Crystal record: Y3Ru2Al (P4/mmm)

This crystal was derived from Y3Ru2In (P4/mmm) by replacing In by Al.

The DFT code relaxed the cell in PBEsol, with the DFT code's soft PAW datasets, plane waves to 420 eV, Gaussian smearing of 0.1 eV. A copy was also relaxed with the hybrid HSE06, the hybrid HSE12s+SOC and the machine-learned potential PET-OMat-S.

Computing times, on virtual CPUs of a shared AMD EPYC server
Method | k-points | One run
PBEsol | 12×12×4 | 47 s on 1 CPU
r2SCAN | 12×12×4 | 34 s on 1 CPU
HSE12s+SOC | 10×10×3 | 2.2 min on 16 CPUs
HSE06 | 10×10×3 | 50 s on 4 CPUs
PET-OMat-S | n/a | under 1 s on 1 CPU
PBEsol+DMFT (w2dynamics) | 12×12×4 | not given
One run is the wall time to compute the 6-atom cell from scratch, at fixed geometry with those k-points, plus any analysis of its bands, orbitals and charges, which differs between methods. DMFT's k-points and times are for primitive cells, which can have fewer atoms, and one run covers its bands and all the iterations of its loop.

HSE06 tends to make a metal's bands too wide and its moments too large, so a GGA is often nearer to measurement. HSE12s+SOC tends to make a metal's bands too wide and its moments too large, so a GGA is often nearer to measurement. HSE12s is a refit of the screened hybrid HSE06, with more exact exchange of half the range. The density of states is a broadened average over interpolated bands, and can be 20% or more from the value at the Fermi level itself.

Property | PBEsol | HSE06 | HSE12s+SOC | PET-OMat-S
Formation energy (eV/atom) | −0.340 | −0.500 | n/a | −0.373
Volume per atom (Å³) | 20.30 | 20.85 | 20.84 | 21.11
Bulk modulus (GPa) | 97 | 93 | n/a | 84
Density of states at E_F (states/eV per atom) | 0.53 | 0.43 | 0.45 | n/a
Shear modulus (GPa) | 45 | 51 | n/a | 36
Debye temperature from elasticity (K) | 316 | 334 | n/a | 282
Highest phonon at Γ (cm⁻¹) | 244 | 247 | n/a | 228

It has no band gap in PBEsol, and the states at the Fermi level are mainly Y d and Ru d. It has none in HSE12s+SOC or HSE06 either. Dynamical mean-field theory (PBEsol+DMFT in w2dynamics; U = 4.7 eV and J = 0.62 eV on Ru d) describes the paramagnet at 600 K. Such results depend on U and J. The paramagnet is a Fermi liquid. It has a mass enhancement of 1.1 and no large unscreened d moment.

At 0 K, PBEsol finds no imaginary vibration at the zone centre.

data_Y3Ru2Al
_symmetry_space_group_name_H-M 'P4/mmm'
_symmetry_Int_Tables_number 123
_cell_length_a 3.424
_cell_length_b 3.424
_cell_length_c 10.392
_cell_angle_alpha 90
_cell_angle_beta 90
_cell_angle_gamma 90
loop_
_atom_site_label
_atom_site_fract_x
_atom_site_fract_y
_atom_site_fract_z
Y1 0 0 0
Y2 0 0 0.3143
Ru1 0.5 0.5 0.1648
Al1 0.5 0.5 0.5